Relaxed structures: MgCu2SiSe4

In MgCu2SiSe4, one Si atom in 4 was replaced by Ag, Cd or Au. All runs used one cell of 32 atoms, in which the atoms and the lattice relaxed.

Ag substituting for Si in MgCu2SiSe4 (Pmn21), 1 in 4, relaxed in r2SCAN:
32
Lattice="0 6.8655 6.6206 0 -6.7688 6.5202 7.982 0.0483 6.5704" pbc="T T T"
Mg 0 -2.424 3.252
Cu 2.047 1.166 3.324
Se 2.109 -1.125 4.176
Se 0 2.108 4.278
Ag 0 -4.484 6.544
Cu 1.94 -1.111 6.614
Cu 5.919 -1.101 6.623
Si 0 2.287 6.585
Mg 4.057 2.391 6.657
Se 0 4.502 7.242
Se 0 -2.122 7.445
Se 1.869 1.187 7.374
Se 2.002 -5.768 7.509
Se 3.944 -2.043 7.599
Se 5.98 1.049 7.559
Cu 2.01 1.268 9.771
Si 4.002 -2.148 9.918
Cu 5.935 1.214 9.895
Mg 0 -2.184 9.96
Si 3.98 4.669 9.968
Se 4.017 -4.355 10.571
Se 3.965 2.462 10.621
Se 5.873 -1.077 10.746
Se 0 2.06 10.653
Se 2.204 -0.99 10.759
Se 5.778 5.827 10.809
Cu 2.063 -1.053 13.194
Cu 6.042 -1.063 13.185
Mg 3.925 2.439 13.227
Se 6.113 1.235 13.945
Se 4.038 -1.994 14.169
Cu 5.972 1.316 16.342

Ag substituting for Si in MgCu2SiSe4 (Pmn21), 1 in 4, relaxed in PBEsol:
32
Lattice="0 6.8126 6.5869 0 -6.7039 6.4738 7.9334 0.0543 6.5304" pbc="T T T"
Mg 0 -2.411 3.228
Cu 2.034 1.161 3.315
Se 2.086 -1.094 4.166
Se 0 2.068 4.235
Ag 0 -4.418 6.487
Si 0 2.267 6.546
Cu 1.937 -1.098 6.567
Cu 5.897 -1.094 6.576
Mg 4.056 2.381 6.619
Se 0 4.49 7.19
Se 1.872 1.164 7.34
Se 0 -2.092 7.389
Se 1.949 -5.721 7.468
Se 3.925 -1.988 7.535
Se 5.984 1.037 7.524
Cu 2.006 1.267 9.705
Cu 5.899 1.215 9.846
Mg 0 -2.152 9.911
Si 3.978 -2.116 9.859
Si 3.955 4.642 9.915
Se 3.991 -4.336 10.487
Se 3.942 2.422 10.543
Se 0 2.019 10.6
Se 5.848 -1.04 10.696
Se 2.187 -0.943 10.707
Se 5.747 5.816 10.763
Cu 2.036 -1.04 13.106
Cu 5.996 -1.044 13.098
Mg 3.877 2.435 13.149
Se 6.062 1.218 13.87
Se 4.009 -1.934 14.065
Cu 5.927 1.321 16.235

Cd substituting for Si in MgCu2SiSe4 (Pmn21), 1 in 4, relaxed in r2SCAN:
32
Lattice="0 6.8768 6.6012 0 -6.8484 6.5716 7.9599 0.0142 6.5864" pbc="T T T"
Mg 0 -2.388 3.246
Cu 2.054 1.166 3.349
Se 2.119 -1.135 4.201
Se 0 2.104 4.27
Cd 0 -4.613 6.611
Cu 5.903 -1.197 6.627
Cu 1.966 -1.139 6.634
Si 0 2.258 6.586
Mg 4.033 2.358 6.668
Se 0 4.483 7.223
Se 0 -2.156 7.445
Se 1.858 1.164 7.391
Se 2.05 -5.892 7.569
Se 3.925 -2.126 7.635
Se 5.91 0.97 7.584
Cu 2.024 1.23 9.805
Cu 5.906 1.18 9.936
Mg 0 -2.271 9.966
Si 3.982 -2.207 9.954
Si 3.978 4.656 9.969
Se 4.005 -4.413 10.634
Se 0 2.113 10.63
Se 3.955 2.449 10.649
Se 5.841 -1.121 10.787
Se 2.18 -1.039 10.781
Se 5.78 5.823 10.796
Cu 2.057 -1.183 13.213
Cu 5.993 -1.125 13.22
Mg 3.927 2.372 13.254
Se 6.101 1.178 13.977
Se 4.035 -2.112 14.221
Cu 5.936 1.244 16.391

Cd substituting for Si in MgCu2SiSe4 (Pmn21), 1 in 4, relaxed in PBEsol:
32
Lattice="0 6.8209 6.5595 0 -6.7858 6.5229 7.9245 0.0176 6.5412" pbc="T T T"
Mg 0 -2.364 3.221
Cu 2.044 1.153 3.337
Se 2.105 -1.104 4.189
Se 0 2.059 4.225
Si 0 2.237 6.545
Cd 0 -4.56 6.569
Cu 5.883 -1.194 6.571
Cu 1.962 -1.122 6.584
Mg 4.03 2.343 6.621
Se 0 4.472 7.161
Se 0 -2.12 7.379
Se 1.862 1.141 7.356
Se 2.019 -5.854 7.526
Se 5.905 0.949 7.544
Se 3.909 -2.076 7.562
Cu 2.015 1.224 9.735
Mg 0 -2.25 9.905
Si 3.962 -2.179 9.885
Cu 5.881 1.17 9.878
Si 3.962 4.624 9.904
Se 3.986 -4.399 10.541
Se 0 2.079 10.565
Se 3.938 2.405 10.559
Se 5.82 -1.087 10.73
Se 2.164 -0.997 10.718
Se 5.76 5.806 10.737
Cu 2.041 -1.176 13.112
Cu 5.962 -1.104 13.125
Mg 3.894 2.361 13.162
Se 6.063 1.158 13.897
Se 4.016 -2.058 14.103
Cu 5.909 1.242 16.276

Au substituting for Si in MgCu2SiSe4 (Pmn21), 1 in 4, relaxed in r2SCAN:
32
Lattice="0 6.8633 6.6567 0 -6.6949 6.4814 7.9883 0.0842 6.569" pbc="T T T"
Mg 0 -2.449 3.254
Cu 2.025 1.181 3.296
Se 2.09 -1.115 4.155
Se 0 2.103 4.306
Au 0 -4.199 6.353
Cu 1.922 -1.108 6.596
Cu 5.936 -1.01 6.641
Si 0 2.298 6.606
Mg 4.058 2.431 6.67
Se 0 4.509 7.278
Se 1.924 -5.618 7.434
Se 1.877 1.199 7.373
Se 6.064 1.161 7.522
Se 0 -2.057 7.554
Se 3.966 -1.966 7.591
Cu 2.047 1.279 9.762
Si 4.02 -2.101 9.904
Cu 5.964 1.265 9.865
Si 3.969 4.678 9.992
Mg 0 -2.109 10.077
Se 4.009 -4.303 10.543
Se 0 1.988 10.645
Se 3.979 2.476 10.631
Se 5.898 -1.031 10.724
Se 2.238 -0.946 10.775
Se 5.75 5.833 10.862
Cu 6.067 -1.023 13.165
Cu 2.052 -0.926 13.21
Mg 3.931 2.516 13.239
Se 6.111 1.283 13.942
Se 4.022 -1.881 14.16
Cu 5.941 1.363 16.331

Au substituting for Si in MgCu2SiSe4 (Pmn21), 1 in 4, relaxed in PBEsol:
32
Lattice="0 6.8108 6.616 0 -6.6322 6.4301 7.9499 0.0893 6.5231" pbc="T T T"
Mg 0 -2.442 3.24
Cu 2.017 1.178 3.286
Se 2.072 -1.083 4.138
Se 0 2.063 4.254
Au 0 -4.165 6.312
Cu 1.921 -1.095 6.541
Cu 5.923 -1.011 6.587
Si 0 2.283 6.559
Mg 4.058 2.425 6.628
Se 0 4.502 7.225
Se 1.88 1.178 7.326
Se 1.888 -5.579 7.388
Se 0 -2.023 7.484
Se 3.947 -1.909 7.519
Se 6.062 1.143 7.481
Cu 2.044 1.285 9.684
Si 4.001 -2.07 9.836
Cu 5.933 1.267 9.809
Si 3.949 4.651 9.929
Mg 0 -2.075 10.016
Se 3.989 -4.285 10.452
Se 3.961 2.436 10.545
Se 0 1.941 10.581
Se 5.878 -0.994 10.661
Se 2.225 -0.901 10.711
Se 5.725 5.821 10.804
Cu 6.028 -1.005 13.064
Cu 2.026 -0.922 13.11
Mg 3.891 2.514 13.151
Se 6.07 1.267 13.849
Se 4.002 -1.82 14.042
Cu 5.906 1.374 16.207
